Relaxed structures: Ca2MgCdN2I2

In Ca2MgCdN2I2, every Cd atom was replaced by Zn or Hg. Each began in the structure of Ca2MgCdN2I2, and the atoms and the lattice relaxed within its symmetry.

Ca2MgZnN2I2 (Cmm2), held on the lattice of Ca2MgCdN2I2, relaxed in PBEsol (VASP):
{"group": "Cmm2", "cell": {"a": 7.624, "b": 7.982, "c": 6.694}, "sites": [["Ca", "4c", 0.25, 0.25, 0.3989], ["I", "4e", 0, 0.2451, 0.7621], ["Mg", "2b", 0, 0.5, 0.0785], ["N", "4d", 0.2463, 0, 0.2226], ["Zn", "2a", 0, 0, 0.1543]]}
